CsMg2Be2As3 (Pmmm)

CsMg2Be2As3 was derived from CsMg2Zn2As3 (Pmmm) by replacing Zn by Be.

How was it computed?
r2SCAN: meta-GGA DFT (VASP), gave the structure
HSE06: hybrid DFT (VASP), at the r2SCAN geometry
PBEsol: plane-wave DFT (VASP), relaxed for itself

Computing times, on virtual CPUs of a shared Intel Xeon server
Method | k-points | One run
r2SCAN (VASP) | 9×9×4 | not given
r2SCAN (GPAW) | 9×9×4 | 6 min on 8 CPUs
PBEsol (VASP) | 9×9×4 | not given
TASK (VASP) | 9×9×4 | not given
HSE06 (VASP) | 5×5×2 | not given
One run is the wall time to compute the 8-atom cell from scratch, at fixed geometry with those k-points, plus any analysis of its bands, orbitals and charges, which differs between methods.

A machine-learned potential finds that this structure, once disturbed, distorts and gains at least 36 meV per atom.

What does the calculation predict?
Property | Method and value
Band gap (eV) | r2SCAN gives 1.09, HSE06 gives 1.34, PBEsol gives 0.61
Formation energy (eV/atom) | r2SCAN gives −0.511, PBEsol gives −0.356
Volume per atom (Å³) | r2SCAN gives 23.27, PBEsol gives 22.63
Harmonic-mean electron mass (m_e) | r2SCAN gives 0.357, PBEsol gives 0.338

In r2SCAN the gap is indirect; the valence edge is mainly As p; the conduction edge is mainly Be p and As s. TASK in the program VASP disagrees on the band gap, giving 1.70 eV.

What is known of its stability?
At 0 K, the machine-learned potential SevenNet-l3i5 finds it unstable, with imaginary vibration at the zone centre (down to 195i cm⁻¹).

Where are the atoms?
data_CsMg2Be2As3
_symmetry_space_group_name_H-M 'Pmmm'
_symmetry_Int_Tables_number 47
_cell_length_a 3.981
_cell_length_b 4.355
_cell_length_c 10.739
_cell_angle_alpha 90
_cell_angle_beta 90
_cell_angle_gamma 90
loop_
_atom_site_label
_atom_site_fract_x
_atom_site_fract_y
_atom_site_fract_z
Mg1 0.5 0 0.3498
Be1 0 0.5 0.3404
As1 0 0 0.5
As2 0.5 0.5 0.2286
Cs1 0 0 0